Relaxed structures: NiCoS2

Films of NiCoS2 with (10-10) faces were cut to different thicknesses. Each has the bulk's composition, and bare surfaces. The in-plane lattice was held at the bulk's, and all atoms relaxed.

The (10-10) surface of NiCoS2 (P-3m1), 5.8 Å film, relaxed in PBEsol (VASP):
8
Lattice="3.3591 0 0 0 5.0581 0 0 0 17.8494" pbc="T T F"
S 0 1.124 6.616
Ni 1.68 2.471 7.552
Co 1.68 0.059 7.781
S 0 3.758 8.276
S 1.68 1.3 9.574
Co 0 4.999 10.068
Ni 0 2.588 10.297
S 1.68 3.934 11.233

The (10-10) surface of NiCoS2 (P-3m1), 8.7 Å film, relaxed in PBEsol (VASP):
12
Lattice="3.3591 0 0 0 5.0581 0 0 0 20.759" pbc="T T F"
S 0 1.181 6.594
Co 1.68 0.044 7.618
Ni 1.68 2.497 7.607
S 0 3.833 8.372
S 1.68 1.191 9.477
Co 0 0 10.38
Ni 0 2.529 10.38
S 1.68 3.867 11.282
S 0 1.225 12.387
Co 1.68 5.014 13.141
Ni 1.68 2.562 13.152
S 0 3.877 14.165

The (10-10) surface of NiCoS2 (P-3m1), 11.6 Å film, relaxed in PBEsol (VASP):
16
Lattice="3.3591 0 0 0 5.0581 0 0 0 23.6687" pbc="T T F"
S 0 1.67 6.539
Co 1.68 0.472 7.511
Ni 1.68 2.921 7.668
S 0 4.316 8.277
S 1.68 1.493 9.431
Ni 0 2.903 10.03
Co 0 0.364 10.353
S 1.68 4.005 11.185
S 0 1.053 12.483
Co 1.68 4.694 13.316
Ni 1.68 2.155 13.638
S 0 3.565 14.238
S 1.68 0.742 15.391
Ni 0 2.137 16.001
Co 0 4.586 16.158
S 1.68 3.388 17.13
